Computed properties of ZrAl5C6 (C2/m)

This crystal was derived from ZrTa5C6 (C2/m; itself made from TaC by substitution) by replacing Ta by Al.

r2SCAN: meta-GGA DFT (VASP), gave the structure
PBE: plane-wave DFT (VASP), relaxed for itself
MACE-MPA-0: machine-learned potential, relaxed for itself

Computing times, on virtual CPUs of a shared server
Method | k-points | One run
r2SCAN (VASP) | 8×8×5 | 4.7 min on 2 CPUs
PBE (VASP) | 8×8×5 | 3.6 min on 1 CPU
MACE-MPA-0 | n/a | under 1 s on 1 CPU
One run is the wall time to compute the 12-atom cell from scratch, at fixed geometry with those k-points, plus any analysis of its bands, orbitals and charges, which differs between methods.

The density of states is a broadened average over interpolated bands, and can be 20% or more from the value at the Fermi level itself. The formation energy's elemental references include diamond-cubic C.

Property | r2SCAN | PBE | MACE-MPA-0
Formation energy (eV/atom) | 0.232 | 0.303 | 0.287
Volume per atom (Å³) | 10.30 | 10.44 | 10.60
Bulk modulus (GPa) | n/a | n/a | 163
Density of states within 0.4 eV of E_F (states/eV per atom) | 0.50 | 0.53 | n/a

It has no band gap in r2SCAN, and the states at the Fermi level are mainly C p.

At 0 K, MACE-MPA-0 finds no imaginary vibration in a supercell of 48 atoms. In r2SCAN it is unstable against its elements.

The crystal is monoclinic, C2/m (No. 12), with a = 9.613 Å, b = 4.410 Å, c = 6.142 Å, β = 108.4°. Its sites are C 2d (0, 1/2, 1/2), 4i (0.827, 0, 0.154), 2b (0, 1/2, 0), 4i (0.172, 0, 0.325); Zr 2c (0, 0, 1/2); Al 2a (0, 0, 0), 4i (0.664, 0, 0.327), 4i (0.337, 0, 0.164).